Relaxed structures: MgMnSn

In MgMnSn, every Mg atom was replaced by Zn or In. Each began in the structure of MgMnSn, and the atoms and the lattice relaxed within its symmetry.

MgMnSn (P4/nmm), spin-polarized, relaxed in AM05 (VASP):
{"group": "P4/nmm", "origin": 2, "cell": {"a": 4.111, "c": 6.703}, "sites": [["Mg", "2c", 0.25, 0.25, 0.6948], ["Mn", "2a", 0.25, 0.75, 0], ["Sn", "2c", 0.25, 0.25, 0.255]]}

MgMnSn (P4/nmm), spin-polarized, relaxed in HSE06 (our DFT code):
{"group": "P4/nmm", "origin": 2, "cell": {"a": 4.358, "c": 6.978}, "sites": [["Mg", "2c", 0.25, 0.25, 0.6761], ["Mn", "2a", 0.25, 0.75, 0], ["Sn", "2c", 0.25, 0.25, 0.263]]}

MgMnSn (P4/nmm), spin-polarized, relaxed in LDA (SIESTA):
{"group": "P4/nmm", "origin": 2, "cell": {"a": 4.061, "c": 6.6}, "sites": [["Mg", "2c", 0.25, 0.25, 0.696], ["Mn", "2a", 0.25, 0.75, 0], ["Sn", "2c", 0.25, 0.25, 0.255]]}

ZnMnSn (P4/nmm), spin-polarized, not the ground state, relaxed in r2SCAN (our DFT code):
{"group": "P4/nmm", "origin": 2, "cell": {"a": 4.155, "c": 6.341}, "sites": [["Mn", "2a", 0.25, 0.75, 0], ["Sn", "2c", 0.25, 0.25, 0.3017], ["Zn", "2c", 0.25, 0.25, 0.729]]}

ZnMnSn (P4/nmm), spin-polarized, not the ground state, relaxed in AM05 (VASP):
{"group": "P4/nmm", "origin": 2, "cell": {"a": 3.945, "c": 6.31}, "sites": [["Mn", "2a", 0.25, 0.75, 0], ["Sn", "2c", 0.25, 0.25, 0.2998], ["Zn", "2c", 0.25, 0.25, 0.7333]]}

InMnSn (P4/nmm), spin-polarized, relaxed in PBEsol (our DFT code):
{"group": "P4/nmm", "origin": 2, "cell": {"a": 4.349, "c": 6.378}, "sites": [["In", "2c", 0.25, 0.25, 0.7169], ["Mn", "2a", 0.25, 0.75, 0], ["Sn", "2c", 0.25, 0.25, 0.2685]]}

InMnSn (P4/nmm), spin-polarized, relaxed in AM05 (VASP):
{"group": "P4/nmm", "origin": 2, "cell": {"a": 4.348, "c": 6.373}, "sites": [["In", "2c", 0.25, 0.25, 0.7176], ["Mn", "2a", 0.25, 0.75, 0], ["Sn", "2c", 0.25, 0.25, 0.2686]]}

InMnSn (P4/nmm), spin-polarized, relaxed in HSE06 (our DFT code):
{"group": "P4/nmm", "origin": 2, "cell": {"a": 4.563, "c": 6.767}, "sites": [["In", "2c", 0.25, 0.25, 0.7013], ["Mn", "2a", 0.25, 0.75, 0], ["Sn", "2c", 0.25, 0.25, 0.2718]]}

InMnSn (P4/nmm), spin-polarized, relaxed in LDA (SIESTA):
{"group": "P4/nmm", "origin": 2, "cell": {"a": 4.277, "c": 6.307}, "sites": [["In", "2c", 0.25, 0.25, 0.7178], ["Mn", "2a", 0.25, 0.75, 0], ["Sn", "2c", 0.25, 0.25, 0.2694]]}

ZnMnSn (P4/nmm), held on the lattice of MgMnSn, spin-polarized, relaxed in r2SCAN (our DFT code):
{"group": "P4/nmm", "origin": 2, "cell": {"a": 4.308, "c": 6.869}, "sites": [["Mn", "2a", 0.25, 0.75, 0], ["Sn", "2c", 0.25, 0.25, 0.2992], ["Zn", "2c", 0.25, 0.25, 0.7309]]}

ZnMnSn (P4/nmm), held on the lattice of MgMnSn, spin-polarized, relaxed in PBEsol (our DFT code):
{"group": "P4/nmm", "origin": 2, "cell": {"a": 4.099, "c": 6.705}, "sites": [["Mn", "2a", 0.25, 0.75, 0], ["Sn", "2c", 0.25, 0.25, 0.2942], ["Zn", "2c", 0.25, 0.25, 0.7438]]}

ZnMnSn (P4/nmm), held on the lattice of MgMnSn, spin-polarized, relaxed in AM05 (VASP):
{"group": "P4/nmm", "origin": 2, "cell": {"a": 4.111, "c": 6.703}, "sites": [["Mn", "2a", 0.25, 0.75, 0], ["Sn", "2c", 0.25, 0.25, 0.2952], ["Zn", "2c", 0.25, 0.25, 0.7429]]}

ZnMnSn (P4/nmm), held on the lattice of MgMnSn, spin-polarized, relaxed in HSE06 (our DFT code):
{"group": "P4/nmm", "origin": 2, "cell": {"a": 4.357, "c": 6.979}, "sites": [["Mn", "2a", 0.25, 0.75, 0], ["Sn", "2c", 0.25, 0.25, 0.2987], ["Zn", "2c", 0.25, 0.25, 0.7165]]}
